Relaxed structures: Ga2As2Se3Te3

A uniaxial stress strained Ga2As2Se3Te3 along [010]. Positive strain is tensile. Indices refer to the conventional cell of the ordered crystal (P2/m). The atoms and the rest of the lattice relaxed, so that the only stress is the imposed one.

Ga2As2Se3Te3 (P2/m), relaxed in r2SCAN:
{"group": "P2/m", "cell": {"a": 6.738, "b": 3.91, "c": 10.091, "beta": 102.46}, "sites": [["As", "2m", 0.3989, 0, 0.1783], ["Ga", "2n", 0.0938, 0.5, 0.8093], ["Se", "1e", 0.5, 0.5, 0], ["Se", "2n", 0.2799, 0.5, 0.3175], ["Te", "1a", 0, 0, 0], ["Te", "2m", 0.2134, 0, 0.6584]]}

Ga2As2Se3Te3 (P2/m), relaxed in PBEsol:
{"group": "P2/m", "cell": {"a": 6.687, "b": 3.886, "c": 9.529, "beta": 103.06}, "sites": [["As", "2m", 0.3997, 0, 0.1853], ["Ga", "2n", 0.0939, 0.5, 0.8011], ["Se", "1e", 0.5, 0.5, 0], ["Se", "2n", 0.286, 0.5, 0.3345], ["Te", "1a", 0, 0, 0], ["Te", "2m", 0.2101, 0, 0.6374]]}

Ga2As2Se3Te3 (P2/m), relaxed in HSE06:
{"group": "P2/m", "cell": {"a": 6.701, "b": 3.897, "c": 10.214, "beta": 102.77}, "sites": [["As", "2m", 0.3982, 0, 0.1766], ["Ga", "2n", 0.0981, 0.5, 0.8135], ["Se", "1e", 0.5, 0.5, 0], ["Se", "2n", 0.279, 0.5, 0.3116], ["Te", "1a", 0, 0, 0], ["Te", "2m", 0.2133, 0, 0.6634]]}

Ga2As2Se3Te3 (P2/m), -1% uniaxial strain along [010], relaxed in r2SCAN (doubtful):
{"group": "P2/m", "cell": {"a": 6.76, "b": 3.871, "c": 10.157, "beta": 102.22}, "sites": [["As", "2m", 0.3981, 0, 0.1776], ["Ga", "2n", 0.0942, 0.5, 0.81], ["Se", "1e", 0.5, 0.5, 0], ["Se", "2n", 0.2772, 0.5, 0.3168], ["Te", "1a", 0, 0, 0], ["Te", "2m", 0.2164, 0, 0.6599]]}

Ga2As2Se3Te3 (P2/m), -1% uniaxial strain along [010], relaxed in PBEsol:
{"group": "P2/m", "cell": {"a": 6.706, "b": 3.848, "c": 9.585, "beta": 103.16}, "sites": [["As", "2m", 0.4003, 0, 0.185], ["Ga", "2n", 0.0929, 0.5, 0.8016], ["Se", "1e", 0.5, 0.5, 0], ["Se", "2n", 0.2859, 0.5, 0.3344], ["Te", "1a", 0, 0, 0], ["Te", "2m", 0.2104, 0, 0.6384]]}

Ga2As2Se3Te3 (P2/m), -1% uniaxial strain along [010], relaxed in HSE06:
{"group": "P2/m", "cell": {"a": 6.719, "b": 3.858, "c": 10.303, "beta": 102.7}, "sites": [["As", "2m", 0.398, 0, 0.1757], ["Ga", "2n", 0.098, 0.5, 0.8146], ["Se", "1e", 0.5, 0.5, 0], ["Se", "2n", 0.2778, 0.5, 0.3103], ["Te", "1a", 0, 0, 0], ["Te", "2m", 0.2149, 0, 0.6656]]}

Ga2As2Se3Te3 (P2/m), -0.5% uniaxial strain along [010], relaxed in r2SCAN:
{"group": "P2/m", "cell": {"a": 6.749, "b": 3.891, "c": 10.121, "beta": 102.34}, "sites": [["As", "2m", 0.3984, 0, 0.178], ["Ga", "2n", 0.0941, 0.5, 0.8096], ["Se", "1e", 0.5, 0.5, 0], ["Se", "2n", 0.2784, 0.5, 0.3172], ["Te", "1a", 0, 0, 0], ["Te", "2m", 0.215, 0, 0.6591]]}

Ga2As2Se3Te3 (P2/m), -0.5% uniaxial strain along [010], relaxed in PBEsol:
{"group": "P2/m", "cell": {"a": 6.697, "b": 3.867, "c": 9.553, "beta": 103.12}, "sites": [["As", "2m", 0.4001, 0, 0.1852], ["Ga", "2n", 0.0932, 0.5, 0.8012], ["Se", "1e", 0.5, 0.5, 0], ["Se", "2n", 0.2862, 0.5, 0.3346], ["Te", "1a", 0, 0, 0], ["Te", "2m", 0.2101, 0, 0.6378]]}

Ga2As2Se3Te3 (P2/m), -0.5% uniaxial strain along [010], relaxed in HSE06:
{"group": "P2/m", "cell": {"a": 6.709, "b": 3.878, "c": 10.256, "beta": 102.83}, "sites": [["As", "2m", 0.3984, 0, 0.1762], ["Ga", "2n", 0.0977, 0.5, 0.814], ["Se", "1e", 0.5, 0.5, 0], ["Se", "2n", 0.2791, 0.5, 0.311], ["Te", "1a", 0, 0, 0], ["Te", "2m", 0.2134, 0, 0.6644]]}

Ga2As2Se3Te3 (P2/m), +0.5% uniaxial strain along [010], relaxed in r2SCAN:
{"group": "P2/m", "cell": {"a": 6.728, "b": 3.93, "c": 10.063, "beta": 102.38}, "sites": [["As", "2m", 0.3985, 0, 0.1785], ["Ga", "2n", 0.0946, 0.5, 0.8091], ["Se", "1e", 0.5, 0.5, 0], ["Se", "2n", 0.2795, 0.5, 0.3176], ["Te", "1a", 0, 0, 0], ["Te", "2m", 0.2135, 0, 0.6578]]}

Ga2As2Se3Te3 (P2/m), +0.5% uniaxial strain along [010], relaxed in PBEsol:
{"group": "P2/m", "cell": {"a": 6.678, "b": 3.906, "c": 9.494, "beta": 102.96}, "sites": [["As", "2m", 0.3998, 0, 0.1855], ["Ga", "2n", 0.094, 0.5, 0.8007], ["Se", "1e", 0.5, 0.5, 0], ["Se", "2n", 0.2862, 0.5, 0.3349], ["Te", "1a", 0, 0, 0], ["Te", "2m", 0.2099, 0, 0.6367]]}

Ga2As2Se3Te3 (P2/m), +0.5% uniaxial strain along [010], relaxed in HSE06:
{"group": "P2/m", "cell": {"a": 6.692, "b": 3.917, "c": 10.203, "beta": 102.67}, "sites": [["As", "2m", 0.3982, 0, 0.1764], ["Ga", "2n", 0.0982, 0.5, 0.8134], ["Se", "1e", 0.5, 0.5, 0], ["Se", "2n", 0.2791, 0.5, 0.3111], ["Te", "1a", 0, 0, 0], ["Te", "2m", 0.2132, 0, 0.6635]]}

Ga2As2Se3Te3 (P2/m), +1% uniaxial strain along [010], relaxed in r2SCAN:
{"group": "P2/m", "cell": {"a": 6.719, "b": 3.949, "c": 10.039, "beta": 102.34}, "sites": [["As", "2m", 0.3986, 0, 0.1787], ["Ga", "2n", 0.0947, 0.5, 0.8089], ["Se", "1e", 0.5, 0.5, 0], ["Se", "2n", 0.2798, 0.5, 0.3177], ["Te", "1a", 0, 0, 0], ["Te", "2m", 0.2131, 0, 0.6573]]}

Ga2As2Se3Te3 (P2/m), +1% uniaxial strain along [010], relaxed in PBEsol:
{"group": "P2/m", "cell": {"a": 6.67, "b": 3.925, "c": 9.462, "beta": 102.79}, "sites": [["As", "2m", 0.3994, 0, 0.1857], ["Ga", "2n", 0.0944, 0.5, 0.8003], ["Se", "1e", 0.5, 0.5, 0], ["Se", "2n", 0.2858, 0.5, 0.3351], ["Te", "1a", 0, 0, 0], ["Te", "2m", 0.2104, 0, 0.6361]]}

Ga2As2Se3Te3 (P2/m), +1% uniaxial strain along [010], relaxed in HSE06:
{"group": "P2/m", "cell": {"a": 6.684, "b": 3.936, "c": 10.144, "beta": 102.67}, "sites": [["As", "2m", 0.3986, 0, 0.1771], ["Ga", "2n", 0.0979, 0.5, 0.8125], ["Se", "1e", 0.5, 0.5, 0], ["Se", "2n", 0.2798, 0.5, 0.3121], ["Te", "1a", 0, 0, 0], ["Te", "2m", 0.2123, 0, 0.6618]]}

Ga2As2Se3Te3 (P2/m), +1% uniaxial strain along [010], other dimensions held, relaxed in r2SCAN:
{"group": "P2/m", "cell": {"a": 6.738, "b": 3.949, "c": 10.091, "beta": 102.44}, "sites": [["As", "2m", 0.3988, 0, 0.1778], ["Ga", "2n", 0.0938, 0.5, 0.8094], ["Se", "1e", 0.5, 0.5, 0], ["Se", "2n", 0.2802, 0.5, 0.3162], ["Te", "1a", 0, 0, 0], ["Te", "2m", 0.2128, 0, 0.6592]]}

Ga2As2Se3Te3 (P2/m), +1% uniaxial strain along [010], other dimensions held, relaxed in PBEsol:
{"group": "P2/m", "cell": {"a": 6.688, "b": 3.925, "c": 9.527, "beta": 103.05}, "sites": [["As", "2m", 0.3998, 0, 0.185], ["Ga", "2n", 0.0937, 0.5, 0.8012], ["Se", "1e", 0.5, 0.5, 0], ["Se", "2n", 0.2865, 0.5, 0.3333], ["Te", "1a", 0, 0, 0], ["Te", "2m", 0.2091, 0, 0.6381]]}

Ga2As2Se3Te3 (P2/m), +1% uniaxial strain along [010], other dimensions held, relaxed in HSE06:
{"group": "P2/m", "cell": {"a": 6.702, "b": 3.936, "c": 10.166, "beta": 102.76}, "sites": [["As", "2m", 0.3985, 0, 0.1765], ["Ga", "2n", 0.0973, 0.5, 0.8127], ["Se", "1e", 0.5, 0.5, 0], ["Se", "2n", 0.28, 0.5, 0.3114], ["Te", "1a", 0, 0, 0], ["Te", "2m", 0.2124, 0, 0.6629]]}
